Relaxed structures: Pd3Ag

In Pd3Ag, every Ag atom was replaced by Cu, Cd or In. Each began in the structure of Pd3Ag, and the atoms and the lattice relaxed within its symmetry.

Pd3Ag (Pmm2), relaxed in PBEsol (our DFT code):
{"group": "Pmm2", "cell": {"a": 2.736, "b": 4.584, "c": 4.806}, "sites": [["Ag", "1d", 0.5, 0.5, 0.8246], ["Pd", "1a", 0, 0, 0.9994], ["Pd", "1b", 0, 0.5, 0.3258], ["Pd", "1c", 0.5, 0, 0.4926]]}

Pd3Ag (Pmm2), relaxed in MS-PBEl (VASP):
{"group": "Pmm2", "cell": {"a": 2.739, "b": 4.627, "c": 4.839}, "sites": [["Ag", "1d", 0.5, 0.5, 0.8215], ["Pd", "1a", 0, 0, 0.0034], ["Pd", "1b", 0, 0.5, 0.3224], ["Pd", "1c", 0.5, 0, 0.4951]]}

Pd3Ag (Pmm2), relaxed in r2SCAN (our DFT code):
{"group": "Pmm2", "cell": {"a": 2.756, "b": 4.63, "c": 4.858}, "sites": [["Ag", "1d", 0.5, 0.5, 0.8232], ["Pd", "1a", 0, 0, 0.0008], ["Pd", "1b", 0, 0.5, 0.3245], ["Pd", "1c", 0.5, 0, 0.4939]]}

Pd3Ag (Pmm2), relaxed in HSE06 (our DFT code):
{"group": "Pmm2", "cell": {"a": 2.733, "b": 4.661, "c": 4.899}, "sites": [["Ag", "1d", 0.5, 0.5, 0.82], ["Pd", "1a", 0, 0, 0.0034], ["Pd", "1b", 0, 0.5, 0.3211], ["Pd", "1c", 0.5, 0, 0.498]]}

Pd3Ag (Pmm2), relaxed in HSEsol+SOC (our DFT code):
{"group": "Pmm2", "cell": {"a": 2.704, "b": 4.602, "c": 4.828}, "sites": [["Ag", "1d", 0.5, 0.5, 0.8206], ["Pd", "1a", 0, 0, 0.0026], ["Pd", "1b", 0, 0.5, 0.3217], ["Pd", "1c", 0.5, 0, 0.4975]]}

Pd3Cu (Pmm2), relaxed in r2SCAN (our DFT code):
{"group": "Pmm2", "cell": {"a": 2.716, "b": 4.476, "c": 4.679}, "sites": [["Cu", "1d", 0.5, 0.5, 0.827], ["Pd", "1a", 0, 0, 0.9904], ["Pd", "1b", 0, 0.5, 0.3279], ["Pd", "1c", 0.5, 0, 0.4971]]}

Pd3Cu (Pmm2), relaxed in HSE06 (our DFT code):
{"group": "Pmm2", "cell": {"a": 2.685, "b": 4.525, "c": 4.728}, "sites": [["Cu", "1d", 0.5, 0.5, 0.8217], ["Pd", "1a", 0, 0, 0.9956], ["Pd", "1b", 0, 0.5, 0.3227], ["Pd", "1c", 0.5, 0, 0.5023]]}

Pd3Cu (Pmm2), relaxed in HSEsol+SOC (our DFT code):
{"group": "Pmm2", "cell": {"a": 2.659, "b": 4.469, "c": 4.666}, "sites": [["Cu", "1d", 0.5, 0.5, 0.8224], ["Pd", "1a", 0, 0, 0.9951], ["Pd", "1b", 0, 0.5, 0.3232], ["Pd", "1c", 0.5, 0, 0.5017]]}

Pd3Cd (Pmm2), relaxed in PBEsol (our DFT code):
{"group": "Pmm2", "cell": {"a": 2.852, "b": 4.583, "c": 4.738}, "sites": [["Cd", "1d", 0.5, 0.5, 0.8366], ["Pd", "1a", 0, 0, 0.9878], ["Pd", "1b", 0, 0.5, 0.3396], ["Pd", "1c", 0.5, 0, 0.4785]]}

Pd3Cd (Pmm2), relaxed in r2SCAN (our DFT code):
{"group": "Pmm2", "cell": {"a": 2.903, "b": 4.609, "c": 4.751}, "sites": [["Cd", "1d", 0.5, 0.5, 0.8392], ["Pd", "1a", 0, 0, 0.9847], ["Pd", "1b", 0, 0.5, 0.3424], ["Pd", "1c", 0.5, 0, 0.4762]]}

Pd3Cd (Pmm2), relaxed in HSE06 (our DFT code):
{"group": "Pmm2", "cell": {"a": 2.943, "b": 4.607, "c": 4.723}, "sites": [["Cd", "1d", 0.5, 0.5, 0.8418], ["Pd", "1a", 0, 0, 0.9815], ["Pd", "1b", 0, 0.5, 0.3449], ["Pd", "1c", 0.5, 0, 0.4742]]}

Pd3Cd (Pmm2), relaxed in HSEsol+SOC (our DFT code):
{"group": "Pmm2", "cell": {"a": 2.896, "b": 4.556, "c": 4.674}, "sites": [["Cd", "1d", 0.5, 0.5, 0.841], ["Pd", "1a", 0, 0, 0.9824], ["Pd", "1b", 0, 0.5, 0.344], ["Pd", "1c", 0.5, 0, 0.475]]}

Pd3In (Pmm2), relaxed in MS-PBEl (VASP):
{"group": "Pmm2", "cell": {"a": 3.085, "b": 4.517, "c": 4.593}, "sites": [["In", "1d", 0.5, 0.5, 0.8559], ["Pd", "1a", 0, 0, 0.969], ["Pd", "1b", 0, 0.5, 0.358], ["Pd", "1c", 0.5, 0, 0.4594]]}

Pd3In (Pmm2), held on the lattice of Pd3Ag, relaxed in PBEsol (our DFT code):
{"group": "Pmm2", "cell": {"a": 2.736, "b": 4.584, "c": 4.806}, "sites": [["In", "1d", 0.5, 0.5, 0.8263], ["Pd", "1a", 0, 0, 0.9976], ["Pd", "1b", 0, 0.5, 0.3284], ["Pd", "1c", 0.5, 0, 0.4901]]}

Pd3In (Pmm2), held on the lattice of Pd3Ag, relaxed in r2SCAN (our DFT code):
{"group": "Pmm2", "cell": {"a": 2.757, "b": 4.63, "c": 4.858}, "sites": [["In", "1d", 0.5, 0.5, 0.8253], ["Pd", "1a", 0, 0, 0.9981], ["Pd", "1b", 0, 0.5, 0.3274], ["Pd", "1c", 0.5, 0, 0.4917]]}

Pd3In (Pmm2), held on the lattice of Pd3Ag, relaxed in HSE06 (our DFT code):
{"group": "Pmm2", "cell": {"a": 2.733, "b": 4.661, "c": 4.9}, "sites": [["In", "1d", 0.5, 0.5, 0.8234], ["Pd", "1a", 0, 0, 0.999], ["Pd", "1b", 0, 0.5, 0.3257], ["Pd", "1c", 0.5, 0, 0.4943]]}

Pd3In (Pmm2), held on the lattice of Pd3Ag, relaxed in HSEsol+SOC (our DFT code):
{"group": "Pmm2", "cell": {"a": 2.704, "b": 4.602, "c": 4.829}, "sites": [["In", "1d", 0.5, 0.5, 0.824], ["Pd", "1a", 0, 0, 0.9987], ["Pd", "1b", 0, 0.5, 0.3264], ["Pd", "1c", 0.5, 0, 0.4933]]}
